Relaxed structures: In3Al3AsSb5

In In3Al3AsSb5, one In atom in 6 (site 3 of 3) was replaced by Ga, Ge or Sn. All runs used one cell of 24 atoms, in which the atoms and the lattice relaxed.

In3Al3AsSb5 (Pmm2), relaxed in PBEsol:
{"group": "Pmm2", "cell": {"a": 4.419, "b": 4.432, "c": 18.746}, "sites": [["Al", "1a", 0, 0, 0.331], ["Al", "1a", 0, 0, 0.6729], ["Al", "1a", 0, 0, 0.9904], ["As", "1c", 0.5, 0, 0.9234], ["In", "1d", 0.5, 0.5, 0.1602], ["In", "1d", 0.5, 0.5, 0.502], ["In", "1d", 0.5, 0.5, 0.8438], ["Sb", "1b", 0, 0.5, 0.0694], ["Sb", "1b", 0, 0.5, 0.4108], ["Sb", "1b", 0, 0.5, 0.7525], ["Sb", "1c", 0.5, 0, 0.251], ["Sb", "1c", 0.5, 0, 0.5927]]}

Ga substituting for In (site 3 of 3) in In3Al3AsSb5 (Pmm2), 1 in 6, relaxed in r2SCAN:
24
Lattice="-4.4131 4.4224 0 -4.4131 -4.4224 0 4.4131 0 18.7352" pbc="T T T"
Sb -4.378 -2.211 1.244
Sb -4.448 2.211 1.244
In -2.207 2.211 2.926
In -2.207 -2.211 3.006
Sb -6.62 -0.024 4.69
Sb -2.207 0.024 4.69
Al -4.413 0 6.202
Al 0 0 6.202
Sb -4.39 -2.211 7.712
Sb -4.436 2.211 7.712
In -2.207 2.211 9.403
In -2.207 -2.211 9.478
Sb -2.207 0.032 11.165
Sb 2.207 -0.032 11.165
Al -4.413 0 12.678
Al 0 0 12.678
Sb -0.096 -2.211 14.19
Sb 0.096 2.211 14.19
Ga -2.207 -2.211 15.808
In -2.207 2.211 15.795
As -2.207 -0.099 17.207
As 2.207 0.099 17.207
Al -4.413 0 18.483
Al 0 0 18.483

Ga substituting for In (site 3 of 3) in In3Al3AsSb5 (Pmm2), 1 in 6, relaxed in PBEsol:
24
Lattice="-4.399 4.4069 0 -4.399 -4.4069 0 4.399 0 18.6338" pbc="T T T"
Sb -4.359 -2.203 1.24
Sb -4.439 2.203 1.24
In -2.199 2.203 2.9
In -2.199 -2.203 2.998
Sb -6.598 -0.03 4.66
Sb -2.199 0.03 4.66
Al -4.399 0 6.168
Al 0 0 6.168
Sb -4.37 -2.203 7.673
Sb -4.427 2.203 7.673
In -2.199 2.203 9.344
In -2.199 -2.203 9.434
Sb -2.199 0.037 11.1
Sb 2.199 -0.037 11.1
Al -4.399 0 12.609
Al 0 0 12.609
Sb -0.096 -2.203 14.116
Sb 0.096 2.203 14.116
Ga -2.199 -2.203 15.726
In -2.199 2.203 15.712
As -2.199 -0.098 17.114
As 2.199 0.098 17.114
Al -4.399 0 18.383
Al 0 0 18.383

Ge substituting for In (site 3 of 3) in In3Al3AsSb5 (Pmm2), 1 in 6, relaxed in r2SCAN:
24
Lattice="-4.3998 4.4909 0 -4.3998 -4.4909 0 4.3998 0 18.6841" pbc="T T T"
Sb -4.383 -2.245 1.234
Sb -4.417 2.245 1.234
In -2.2 -2.245 2.988
In -2.2 2.245 2.953
Sb -6.6 -0.011 4.669
Sb -2.2 0.011 4.669
Al -4.4 0 6.189
Al 0 0 6.189
Sb -4.382 -2.245 7.674
Sb -4.418 2.245 7.674
In -2.2 -2.245 9.447
In -2.2 2.245 9.378
Sb -2.2 0.033 11.116
Sb 2.2 -0.033 11.116
Al -4.4 0 12.637
Al 0 0 12.637
Sb -0.076 -2.245 14.127
Sb 0.076 2.245 14.127
Ge -2.2 -2.245 15.816
In -2.2 2.245 15.8
As -2.2 -0.037 17.16
As 2.2 0.037 17.16
Al -4.4 0 18.45
Al 0 0 18.45

Ge substituting for In (site 3 of 3) in In3Al3AsSb5 (Pmm2), 1 in 6, relaxed in PBEsol:
24
Lattice="-4.3836 4.4782 0 -4.3836 -4.4782 0 4.3836 0 18.5653" pbc="T T T"
Sb -4.36 -2.239 1.224
Sb -4.407 2.239 1.224
In -2.192 2.239 2.924
In -2.192 -2.239 2.977
Sb -6.575 -0.016 4.634
Sb -2.192 0.016 4.634
Al -4.384 0 6.15
Al 0 0 6.15
Sb -4.36 -2.239 7.627
Sb -4.407 2.239 7.627
In -2.192 2.239 9.313
In -2.192 -2.239 9.397
Sb -2.192 0.038 11.043
Sb 2.192 -0.038 11.043
Al -4.384 0 12.561
Al 0 0 12.561
Sb -0.077 -2.239 14.042
Sb 0.077 2.239 14.042
Ge -2.192 -2.239 15.72
In -2.192 2.239 15.706
As -2.192 -0.045 17.045
As 2.192 0.045 17.045
Al -4.384 0 18.329
Al 0 0 18.329

Sn substituting for In (site 3 of 3) in In3Al3AsSb5 (Pmm2), 1 in 6, relaxed in r2SCAN:
24
Lattice="-4.4242 4.5087 0 -4.4242 -4.5087 0 4.4242 0 18.8281" pbc="T T T"
Sb -4.434 -2.254 1.298
Sb -4.415 2.254 1.298
In -2.212 -2.254 3.019
In -2.212 2.254 3.043
Sb -6.636 0.006 4.724
Sb -2.212 -0.006 4.724
Al -4.424 0 6.236
Al 0 0 6.236
Sb -4.424 -2.254 7.715
Sb -4.425 2.254 7.715
In -2.212 2.254 9.441
In -2.212 -2.254 9.45
Sb -2.212 0.007 11.147
Sb 2.212 -0.007 11.147
Al -4.424 0 12.656
Al 0 0 12.656
Sb 0.011 -2.254 14.137
Sb -0.011 2.254 14.137
Sn -2.212 -2.254 15.948
In -2.212 2.254 15.905
As 2.212 -0.061 17.397
As -2.212 0.061 17.397
Al -4.424 0 18.668
Al 0 0 18.668

Sn substituting for In (site 3 of 3) in In3Al3AsSb5 (Pmm2), 1 in 6, relaxed in PBEsol:
24
Lattice="-4.4407 4.4677 0 -4.4407 -4.4677 0 4.4407 0 18.6914" pbc="T T T"
Sb -4.434 -2.234 1.288
Sb -4.447 2.234 1.288
In -2.22 -2.234 3.002
In -2.22 2.234 2.988
Sb -6.661 -0.005 4.691
Sb -2.22 0.005 4.691
Al -4.441 0 6.185
Al 0 0 6.185
Sb -4.434 -2.234 7.672
Sb -4.448 2.234 7.672
In -2.22 -2.234 9.386
In -2.22 2.234 9.361
Sb -2.22 0.012 11.079
Sb 2.22 -0.012 11.079
Al -4.441 0 12.564
Al 0 0 12.564
Sb 0.023 -2.234 14.054
Sb -0.023 2.234 14.054
Sn -2.22 -2.234 15.804
In -2.22 2.234 15.803
As -2.22 0.031 17.276
As 2.22 -0.031 17.276
Al -4.441 0 18.512
Al 0 0 18.512
